MgTa3Fe8 (R3m)

The starting structure is a calculated one from the Alexandria database (agm005989550).

Structure relaxed by r2SCAN in the program VASP. Also run on that structure: BEEF-vdW (VASP). Relaxed separately: PBEsol (VASP) and the machine-learned potential MACE-MPA-0.

Computing times, on virtual CPUs of a shared Intel Xeon server
Method | k-points | One run
r2SCAN (VASP) | 8×8×8 | not given
r2SCAN (GPAW) | 8×8×8 | 35 min on 8 CPUs
PBEsol (VASP) | 8×8×8 | not given
BEEF-vdW (VASP) | 8×8×8 | not given
MACE-MPA-0 | n/a | under 1 s on 1 CPU
PBEsol+DMFT (w2dynamics) | 8×8×8 | not given
One run is the wall time to compute the 12-atom cell from scratch, at fixed geometry with those k-points, plus any analysis of its bands, orbitals and charges, which differs between methods. DMFT's k-points and times are for primitive cells, which can have fewer atoms, and one run covers its bands and all the iterations of its loop.

r2SCAN tends to overstate a metal's moments. BEEF-vdW is a GGA with nonlocal correlation for dispersion forces, fitted with surface chemistry in mind. The density of states is a broadened average over interpolated bands, and can be 20% or more from the value at the Fermi level itself. The spins were started parallel, and another order may lie lower.

Property | r2SCAN | PBEsol | MACE-MPA-0 | BEEF-vdW
Formation energy (eV/atom) | −0.039 | −0.182 | −0.146 | n/a
Spin moment per atom (μB) | 1.26 | 0.94 | n/a | 1.07
Volume per atom (Å³) | 13.37 | 12.62 | 13.26 | n/a
Bulk modulus (GPa) | n/a | n/a | 183 | n/a
Density of states within 0.4 eV of E_F (states/eV per atom) | 0.66 | 1.02 | n/a | 0.94

It has no band gap in r2SCAN, and the states at the Fermi level are mainly Fe d and Ta d. r2SCAN-L in the program VASP has no result, as it failed a test of convergence. Dynamical mean-field theory (PBEsol+DMFT in w2dynamics; U = 6.6 eV and J = 0.82 eV on Fe d) describes the paramagnet at 600 K. Such results depend on U and J. The paramagnet is a metal whose quasiparticles are damped, so its mass enhancement is rough. It has a mass enhancement of 2.2 and unscreened d moments of up to 0.9 μB.

At 0 K, MACE-MPA-0 finds no imaginary vibration in a supercell of 48 atoms.

data_MgTa3Fe8
_symmetry_space_group_name_H-M 'R3m'
_symmetry_Int_Tables_number 160
_cell_length_a 4.838
_cell_length_b 4.838
_cell_length_c 23.742
_cell_angle_alpha 90
_cell_angle_beta 90
_cell_angle_gamma 120
loop_
_atom_site_label
_atom_site_fract_x
_atom_site_fract_y
_atom_site_fract_z
Mg1 0 0 0.0002
Fe1 0 0 0.3132
Fe2 0 0 0.8133
Fe3 0.0016 0.5008 0.0636
Fe4 0.3328 0.1664 0.2296
Ta1 0 0 0.124
Ta2 0 0 0.5011
Ta3 0 0 0.6266